Relaxed structures: ZnGeN2

Films of ZnGeN2 with (11-20) faces were cut to different thicknesses. Each has the bulk's composition, and bare surfaces. Indices refer to the conventional cell of the ordered crystal (R3m). The in-plane lattice was held at the bulk's, and all atoms relaxed.

The (11-20) surface of ZnGeN2 (R3m), 4.8 Å film, relaxed in PBEsol (Quantum ESPRESSO):
12
Lattice="5.561 0.0001 0 -1.8197 5.2005 0 0 0 16.1833" pbc="T T F"
N 0.82 3.269 6.294
N 4.619 0.712 6.575
Ge -0.705 2.494 6.646
Zn 1.025 5.124 6.676
Ge 0.009 0.061 8.092
N 1.712 0.684 8.092
Zn 1.789 2.629 8.092
N 3.704 3.331 8.092
Ge -0.705 2.494 9.537
Zn 1.025 5.124 9.507
N 4.619 0.712 9.609
N 0.82 3.269 9.889

The (11-20) surface of ZnGeN2 (R3m), 6.4 Å film, relaxed in PBEsol (Quantum ESPRESSO):
16
Lattice="5.561 0.0001 0 -1.8197 5.2005 0 0 0 17.775" pbc="T T F"
N 0.838 3.245 6.23
N 4.588 0.733 6.68
Ge -0.677 2.516 6.708
Zn 1.022 5.073 6.73
Ge 0.048 0.042 8.045
Zn 1.801 2.621 7.993
N 3.738 3.31 8.049
N 1.738 0.663 8.117
N 4.647 0.709 9.726
Ge -0.862 2.642 9.73
N 0.829 3.264 9.658
Zn 2.711 0.021 9.782
Zn 1.932 2.473 11.045
N 3.678 3.333 11.095
Ge -1.587 5.116 11.067
N 1.748 0.644 11.545
